Relaxed structures: Ge4SSeTe2

Biaxial strain was applied to Ge4SSeTe2 in the (0001) plane. Positive strain is tensile. Indices refer to the conventional cell of the ordered crystal (R3m). The atoms and the rest of the lattice relaxed, so that the only stress is the imposed one.

Ge4SSeTe2 (R3m), relaxed in HSE12s (our DFT code):
{"group": "R3m", "cell": {"a": 4.017, "c": 42.406}, "sites": [["Ge", "3a", 0, 0, 0.2402], ["Ge", "3a", 0, 0, 0.4935], ["Ge", "3a", 0, 0, 0.7519], ["Ge", "3a", 0, 0, 0.9954], ["S", "3a", 0, 0, 0.1335], ["Se", "3a", 0, 0, 0.8768], ["Te", "3a", 0, 0, 0.3825], ["Te", "3a", 0, 0, 0.6263]]}

Ge4SSeTe2 (R3m), relaxed in rev-vdW-DF2 (CP2K):
{"group": "R3m", "cell": {"a": 4.096, "c": 42.213}, "sites": [["Ge", "3a", 0, 0, 0.0035], ["Ge", "3a", 0, 0, 0.2463], ["Ge", "3a", 0, 0, 0.5065], ["Ge", "3a", 0, 0, 0.7601], ["S", "3a", 0, 0, 0.8676], ["Se", "3a", 0, 0, 0.1248], ["Te", "3a", 0, 0, 0.3741], ["Te", "3a", 0, 0, 0.6171]]}

Ge4SSeTe2 (R3m), -0.5% biaxial strain in the (0001) plane, relaxed in r2SCAN (our DFT code):
{"group": "R3m", "cell": {"a": 4.005, "c": 43.251}, "sites": [["Ge", "3a", 0, 0, 0.2399], ["Ge", "3a", 0, 0, 0.4934], ["Ge", "3a", 0, 0, 0.7514], ["Ge", "3a", 0, 0, 0.9949], ["S", "3a", 0, 0, 0.1341], ["Se", "3a", 0, 0, 0.8771], ["Te", "3a", 0, 0, 0.3828], ["Te", "3a", 0, 0, 0.6264]]}

Ge4SSeTe2 (R3m), -0.5% biaxial strain in the (0001) plane, relaxed in PBEsol (our DFT code):
{"group": "R3m", "cell": {"a": 3.99, "c": 40.329}, "sites": [["Ge", "3a", 0, 0, 0.0025], ["Ge", "3a", 0, 0, 0.2453], ["Ge", "3a", 0, 0, 0.5056], ["Ge", "3a", 0, 0, 0.7591], ["S", "3a", 0, 0, 0.8685], ["Se", "3a", 0, 0, 0.1258], ["Te", "3a", 0, 0, 0.3752], ["Te", "3a", 0, 0, 0.6181]]}

Ge4SSeTe2 (R3m), -0.5% biaxial strain in the (0001) plane, relaxed in HSE12s (our DFT code):
{"group": "R3m", "cell": {"a": 3.996, "c": 42.704}, "sites": [["Ge", "3a", 0, 0, 0.2401], ["Ge", "3a", 0, 0, 0.4935], ["Ge", "3a", 0, 0, 0.7518], ["Ge", "3a", 0, 0, 0.9953], ["S", "3a", 0, 0, 0.1336], ["Se", "3a", 0, 0, 0.8768], ["Te", "3a", 0, 0, 0.3825], ["Te", "3a", 0, 0, 0.6263]]}

Ge4SSeTe2 (R3m), -0.5% biaxial strain in the (0001) plane, relaxed in rev-vdW-DF2 (CP2K):
{"group": "R3m", "cell": {"a": 4.075, "c": 42.466}, "sites": [["Ge", "3a", 0, 0, 0.0035], ["Ge", "3a", 0, 0, 0.2464], ["Ge", "3a", 0, 0, 0.5065], ["Ge", "3a", 0, 0, 0.7602], ["S", "3a", 0, 0, 0.8675], ["Se", "3a", 0, 0, 0.1248], ["Te", "3a", 0, 0, 0.3741], ["Te", "3a", 0, 0, 0.6171]]}

Ge4SSeTe2 (R3m), -1% biaxial strain in the (0001) plane, relaxed in r2SCAN (our DFT code):
{"group": "R3m", "cell": {"a": 3.985, "c": 43.608}, "sites": [["Ge", "3a", 0, 0, 0.2399], ["Ge", "3a", 0, 0, 0.4935], ["Ge", "3a", 0, 0, 0.7513], ["Ge", "3a", 0, 0, 0.9947], ["S", "3a", 0, 0, 0.1342], ["Se", "3a", 0, 0, 0.8772], ["Te", "3a", 0, 0, 0.3828], ["Te", "3a", 0, 0, 0.6264]]}

Ge4SSeTe2 (R3m), -1% biaxial strain in the (0001) plane, relaxed in PBEsol (our DFT code):
{"group": "R3m", "cell": {"a": 3.97, "c": 40.544}, "sites": [["Ge", "3a", 0, 0, 0.0026], ["Ge", "3a", 0, 0, 0.2454], ["Ge", "3a", 0, 0, 0.5055], ["Ge", "3a", 0, 0, 0.7591], ["S", "3a", 0, 0, 0.8685], ["Se", "3a", 0, 0, 0.1257], ["Te", "3a", 0, 0, 0.3752], ["Te", "3a", 0, 0, 0.618]]}

Ge4SSeTe2 (R3m), -1% biaxial strain in the (0001) plane, relaxed in HSE12s (our DFT code):
{"group": "R3m", "cell": {"a": 3.976, "c": 43.014}, "sites": [["Ge", "3a", 0, 0, 0.0048], ["Ge", "3a", 0, 0, 0.2483], ["Ge", "3a", 0, 0, 0.5064], ["Ge", "3a", 0, 0, 0.7599], ["S", "3a", 0, 0, 0.8663], ["Se", "3a", 0, 0, 0.1231], ["Te", "3a", 0, 0, 0.3737], ["Te", "3a", 0, 0, 0.6174]]}

Ge4SSeTe2 (R3m), -1% biaxial strain in the (0001) plane, relaxed in rev-vdW-DF2 (CP2K):
{"group": "R3m", "cell": {"a": 4.055, "c": 42.722}, "sites": [["Ge", "3a", 0, 0, 0.0036], ["Ge", "3a", 0, 0, 0.2465], ["Ge", "3a", 0, 0, 0.5064], ["Ge", "3a", 0, 0, 0.7602], ["S", "3a", 0, 0, 0.8675], ["Se", "3a", 0, 0, 0.1248], ["Te", "3a", 0, 0, 0.374], ["Te", "3a", 0, 0, 0.617]]}

Ge4SSeTe2 (R3m), -1.5% biaxial strain in the (0001) plane, relaxed in r2SCAN (our DFT code):
{"group": "R3m", "cell": {"a": 3.965, "c": 44.022}, "sites": [["Ge", "3a", 0, 0, 0.2399], ["Ge", "3a", 0, 0, 0.4936], ["Ge", "3a", 0, 0, 0.7511], ["Ge", "3a", 0, 0, 0.9944], ["S", "3a", 0, 0, 0.1345], ["Se", "3a", 0, 0, 0.8773], ["Te", "3a", 0, 0, 0.3829], ["Te", "3a", 0, 0, 0.6263]]}

Ge4SSeTe2 (R3m), -1.5% biaxial strain in the (0001) plane, relaxed in PBEsol (our DFT code):
{"group": "R3m", "cell": {"a": 3.95, "c": 40.758}, "sites": [["Ge", "3a", 0, 0, 0.0027], ["Ge", "3a", 0, 0, 0.2454], ["Ge", "3a", 0, 0, 0.5055], ["Ge", "3a", 0, 0, 0.7591], ["S", "3a", 0, 0, 0.8684], ["Se", "3a", 0, 0, 0.1257], ["Te", "3a", 0, 0, 0.3752], ["Te", "3a", 0, 0, 0.618]]}

Ge4SSeTe2 (R3m), -1.5% biaxial strain in the (0001) plane, relaxed in HSE12s (our DFT code):
{"group": "R3m", "cell": {"a": 3.956, "c": 43.33}, "sites": [["Ge", "3a", 0, 0, 0.005], ["Ge", "3a", 0, 0, 0.2484], ["Ge", "3a", 0, 0, 0.5063], ["Ge", "3a", 0, 0, 0.7599], ["S", "3a", 0, 0, 0.8661], ["Se", "3a", 0, 0, 0.1231], ["Te", "3a", 0, 0, 0.3738], ["Te", "3a", 0, 0, 0.6174]]}

Ge4SSeTe2 (R3m), -1.5% biaxial strain in the (0001) plane, relaxed in rev-vdW-DF2 (CP2K):
{"group": "R3m", "cell": {"a": 4.034, "c": 42.986}, "sites": [["Ge", "3a", 0, 0, 0.2398], ["Ge", "3a", 0, 0, 0.4936], ["Ge", "3a", 0, 0, 0.7535], ["Ge", "3a", 0, 0, 0.9963], ["S", "3a", 0, 0, 0.1326], ["Se", "3a", 0, 0, 0.8753], ["Te", "3a", 0, 0, 0.383], ["Te", "3a", 0, 0, 0.626]]}

Ge4SSeTe2 (R3m), -1.5% biaxial strain in the (0001) plane, other dimensions held, relaxed in r2SCAN (our DFT code):
{"group": "R3m", "cell": {"a": 3.965, "c": 42.924}, "sites": [["Ge", "3a", 0, 0, 0.2401], ["Ge", "3a", 0, 0, 0.4937], ["Ge", "3a", 0, 0, 0.7519], ["Ge", "3a", 0, 0, 0.9952], ["S", "3a", 0, 0, 0.1337], ["Se", "3a", 0, 0, 0.8767], ["Te", "3a", 0, 0, 0.3827], ["Te", "3a", 0, 0, 0.6261]]}

Ge4SSeTe2 (R3m), -1.5% biaxial strain in the (0001) plane, other dimensions held, relaxed in PBEsol (our DFT code):
{"group": "R3m", "cell": {"a": 3.95, "c": 40.134}, "sites": [["Ge", "3a", 0, 0, 0.0022], ["Ge", "3a", 0, 0, 0.2449], ["Ge", "3a", 0, 0, 0.5053], ["Ge", "3a", 0, 0, 0.7589], ["S", "3a", 0, 0, 0.8688], ["Se", "3a", 0, 0, 0.1262], ["Te", "3a", 0, 0, 0.3755], ["Te", "3a", 0, 0, 0.6183]]}

Ge4SSeTe2 (R3m), -1.5% biaxial strain in the (0001) plane, other dimensions held, relaxed in HSE12s (our DFT code):
{"group": "R3m", "cell": {"a": 3.956, "c": 42.419}, "sites": [["Ge", "3a", 0, 0, 0.0044], ["Ge", "3a", 0, 0, 0.2478], ["Ge", "3a", 0, 0, 0.5062], ["Ge", "3a", 0, 0, 0.7597], ["S", "3a", 0, 0, 0.8667], ["Se", "3a", 0, 0, 0.1236], ["Te", "3a", 0, 0, 0.3739], ["Te", "3a", 0, 0, 0.6176]]}

Ge4SSeTe2 (R3m), -1.5% biaxial strain in the (0001) plane, other dimensions held, relaxed in rev-vdW-DF2 (CP2K):
{"group": "R3m", "cell": {"a": 4.034, "c": 42.217}, "sites": [["Ge", "3a", 0, 0, 0.2401], ["Ge", "3a", 0, 0, 0.4938], ["Ge", "3a", 0, 0, 0.7539], ["Ge", "3a", 0, 0, 0.9967], ["S", "3a", 0, 0, 0.1322], ["Se", "3a", 0, 0, 0.8749], ["Te", "3a", 0, 0, 0.3827], ["Te", "3a", 0, 0, 0.6257]]}
